Relaxed structures: MnNi2Cu

Films of MnNi2Cu with (100) faces were cut to different thicknesses. Each has the bulk's composition, and bare surfaces. Indices refer to the conventional cell of the ordered crystal (I4/mmm). On the tetragonal axes of the simpler crystal in which Mn and Cu aren't told apart, (100) is of the type {110}. The in-plane lattice was held at the bulk's, and all atoms relaxed.

MnNi2Cu (I4/mmm), spin-polarized, relaxed in r2SCAN:
{"group": "I4/mmm", "cell": {"a": 3.658, "c": 6.836}, "sites": [["Cu", "2b", 0, 0, 0.5], ["Mn", "2a", 0, 0, 0], ["Ni", "4d", 0, 0.5, 0.25]]}

The (100) surface of MnNi2Cu (I4/mmm), 3.6 Å film, spin-polarized, relaxed in PBEsol:
8
Lattice="6.8259 0 0 0 3.5939 0 0 0 14.797" pbc="T T F"
Mn 3.413 1.797 6.387
Cu 0 1.797 6.516
Ni 1.645 0 6.617
Ni 5.181 0 6.617
Ni 1.768 1.797 8.18
Ni 5.058 1.797 8.18
Cu 3.413 0 8.281
Mn 0 0 8.41

The (100) surface of MnNi2Cu (I4/mmm), 3.6 Å film, spin-polarized, relaxed in r2SCAN:
8
Lattice="6.8366 0 0 0 3.6577 0 0 0 14.797" pbc="T T F"
Mn 3.418 1.829 6.236
Ni 1.545 0 6.637
Ni 5.292 0 6.637
Cu 0 1.829 6.621
Cu 3.418 0 8.176
Ni 1.874 1.829 8.16
Ni 4.963 1.829 8.16
Mn 0 0 8.561

The (100) surface of MnNi2Cu (I4/mmm), 5.4 Å film, spin-polarized, relaxed in PBEsol:
12
Lattice="6.8259 0 0 0 3.5939 0 0 0 16.5939" pbc="T T F"
Cu 0 1.797 6.455
Mn 3.413 1.797 6.463
Ni 1.667 0 6.594
Ni 5.159 0 6.594
Mn 0 0 8.297
Cu 3.413 0 8.297
Ni 1.706 1.797 8.297
Ni 5.12 1.797 8.297
Ni 1.667 0 10
Ni 5.159 0 10
Cu 0 1.797 10.139
Mn 3.413 1.797 10.131

The (100) surface of MnNi2Cu (I4/mmm), 5.4 Å film, spin-polarized, relaxed in r2SCAN:
12
Lattice="6.8366 0 0 0 3.6577 0 0 0 16.5939" pbc="T T F"
Mn 3.418 1.829 6.421
Cu 0 1.829 6.455
Ni 1.649 0 6.579
Ni 5.188 0 6.579
Mn 0 0 8.297
Cu 3.418 0 8.297
Ni 1.727 1.829 8.297
Ni 5.109 1.829 8.297
Ni 1.649 0 10.015
Ni 5.188 0 10.015
Cu 0 1.829 10.139
Mn 3.418 1.829 10.173

The (100) surface of MnNi2Cu (I4/mmm), 7.2 Å film, spin-polarized, relaxed in PBEsol:
16
Lattice="6.8259 0 0 0 3.5939 0 0 0 18.3909" pbc="T T F"
Cu 0 1.797 6.467
Mn 3.413 1.797 6.451
Ni 1.661 0 6.602
Ni 5.165 0 6.602
Mn 0 0 8.315
Cu 3.413 0 8.275
Ni 1.701 1.797 8.289
Ni 5.125 1.797 8.289
Ni 1.712 0 10.102
Ni 5.114 0 10.102
Cu 0 1.797 10.116
Mn 3.413 1.797 10.076
Ni 1.752 1.797 11.789
Ni 5.074 1.797 11.789
Mn 0 0 11.94
Cu 3.413 0 11.924

The (100) surface of MnNi2Cu (I4/mmm), 7.2 Å film, spin-polarized, relaxed in r2SCAN:
16
Lattice="6.8366 0 0 0 3.6577 0 0 0 18.3909" pbc="T T F"
Mn 3.418 1.829 6.365
Cu 0 1.829 6.451
Ni 1.622 0 6.565
Ni 5.215 0 6.565
Cu 3.418 0 8.228
Mn 0 0 8.343
Ni 1.707 1.829 8.262
Ni 5.13 1.829 8.262
Mn 3.418 1.829 10.048
Ni 1.711 0 10.129
Ni 5.125 0 10.129
Cu 0 1.829 10.163
Ni 1.796 1.829 11.826
Ni 5.04 1.829 11.826
Cu 3.418 0 11.939
Mn 0 0 12.026
